Relaxed structures: CoNiSi4

Films of CoNiSi4 with (11-20) faces were cut to different thicknesses. Each has the bulk's composition, and bare surfaces. Indices refer to the conventional cell of the ordered crystal (R-3m). On the cubic axes of the simpler crystal in which Co and Ni aren't told apart, (11-20) is of the type {110}. The in-plane lattice was held at the bulk's, and all atoms relaxed.

CoNiSi4 (R-3m), relaxed in PBE (GPAW):
{"group": "R-3m", "cell": {"a": 3.811, "c": 18.711}, "sites": [["Co", "3b", 0, 0, 0.5], ["Ni", "3a", 0, 0, 0], ["Si", "6c", 0, 0, 0.1268], ["Si", "6c", 0, 0, 0.377]]}

The (11-20) surface of CoNiSi4 (R-3m), 3.8 Å film, relaxed in PBE (GPAW):
12
Lattice="6.6135 -0.0002 0 -2.1955 6.2244 0 0 0 14.9013" pbc="T T F"
Co 3.307 0 6.439
Ni -1.098 3.112 6.403
Si 5.551 0.721 6.57
Si 3.247 2.349 6.568
Si 1.171 3.875 6.568
Si -1.133 5.504 6.57
Si 2.269 0.763 8.333
Si -0.035 2.392 8.331
Si 4.453 3.833 8.331
Si 2.149 5.461 8.333
Ni 0 0 8.498
Co 2.209 3.112 8.462

The (11-20) surface of CoNiSi4 (R-3m), 5.7 Å film, relaxed in PBE (GPAW):
18
Lattice="6.6135 -0.0002 0 -2.1955 6.2244 0 0 0 16.8026" pbc="T T F"
Co 3.307 0 6.511
Si 5.526 0.737 6.462
Si 3.28 2.327 6.509
Ni -1.098 3.112 6.525
Si 1.138 3.897 6.509
Si -1.108 5.487 6.462
Ni 0 0 8.401
Si 2.239 0.763 8.401
Si 0.023 2.329 8.401
Co 2.209 3.112 8.401
Si 4.395 3.896 8.401
Si 2.179 5.461 8.401
Co 3.307 0 10.292
Si 5.526 0.737 10.34
Si 3.28 2.327 10.293
Ni -1.098 3.112 10.278
Si 1.138 3.897 10.293
Si -1.108 5.487 10.34

The (11-20) surface of CoNiSi4 (R-3m), 7.6 Å film, relaxed in PBE (GPAW):
24
Lattice="6.6135 -0.0002 0 -2.1955 6.2244 0 0 0 18.7038" pbc="T T F"
Ni -1.098 3.112 6.43
Co 3.307 0 6.452
Si 5.567 0.703 6.484
Si 3.227 2.357 6.474
Si 1.19 3.867 6.474
Si -1.149 5.521 6.484
Si 2.253 0.774 8.344
Si 0.028 2.344 8.312
Si 4.39 3.88 8.312
Si 2.165 5.45 8.344
Ni 0 0 8.51
Co 2.209 3.112 8.453
Ni -1.098 3.112 10.194
Co 3.307 0 10.251
Si 5.487 0.768 10.392
Si 3.263 2.338 10.36
Si 1.155 3.887 10.36
Si -1.069 5.457 10.392
Si 2.288 0.755 12.23
Si -0.051 2.409 12.22
Si 4.469 3.815 12.22
Si 2.13 5.469 12.23
Ni 0 0 12.274
Co 2.209 3.112 12.252
